Ta5WC6 (C2/m)

Ta5WC6 was derived from Ta5MoC6 (C2/m; itself made from TaC by substitution) by replacing Mo by W.

Method
PBEsol: plane-wave DFT (VASP), gave the structure
PET-OMat-S: machine-learned potential, relaxed for itself

Computing times, on virtual CPUs of a shared server
Method | k-points | One run
PBEsol (VASP) | 7×7×6 | not given
r2SCAN (GPAW) | 7×7×6 | 5.1 min on 8 CPUs
PET-OMat-S | n/a | under 1 s on 1 CPU
One run is the wall time to compute the 12-atom cell from scratch, at fixed geometry with those k-points, plus any analysis of its bands, orbitals and charges, which differs between methods.

The density of states is a broadened average over interpolated bands, and can be 20% or more from the value at the Fermi level itself. The formation energy's elemental references include diamond-cubic C.

Structure
The crystal is monoclinic, C2/m (No. 12), with a = 5.425 Å, b = 9.392 Å, c = 5.419 Å, β = 109.5°. Its sites are C 8j (0.249, 0.333, 0.248), 4i (0.251, 0, 0.250); W 2b (0, 1/2, 0); Ta 4g (0, 0.166, 0), 2c (0, 0, 1/2), 4h (0, 0.334, 1/2).

Properties
Property | PBEsol | PET-OMat-S
Formation energy (eV/atom) | −0.527 | −0.488
Volume per atom (Å³) | 10.84 | 11.09
Bulk modulus (GPa) | n/a | 328
Density of states within 0.4 eV of E_F (states/eV per atom) | 0.34 | n/a

It has no band gap in PBEsol, and the states at the Fermi level are mainly Ta d and W d.

Stability
At 0 K, PET-OMat-S finds it unstable, with imaginary vibration at the zone centre (down to 72i cm⁻¹).